Relaxed structures: TaReS2Te2

In TaReS2Te2, every Ta atom was replaced by Nb, Sn or W. Each began in the structure of TaReS2Te2, and the atoms and the lattice relaxed within its symmetry.

NbReS2Te2 (P-6m2), unstable to distortion according to a learned potential, relaxed in PBE+D3(BJ) (GPAW):
{"group": "P-6m2", "cell": {"a": 3.336, "c": 12.356}, "sites": [["Nb", "1b", 0, 0, 0.5], ["Re", "1c", "1/3", "2/3", 0], ["S", "2h", "1/3", "2/3", 0.3746], ["Te", "2g", 0, 0, 0.1535]]}

SnReS2Te2 (P-6m2), spin-polarized, unstable to distortion according to a learned potential, relaxed in PBE+D3(BJ) (GPAW):
{"group": "P-6m2", "cell": {"a": 3.599, "c": 12.213}, "sites": [["Re", "1c", "1/3", "2/3", 0], ["S", "2h", "1/3", "2/3", 0.3664], ["Sn", "1b", 0, 0, 0.5], ["Te", "2g", 0, 0, 0.1401]]}
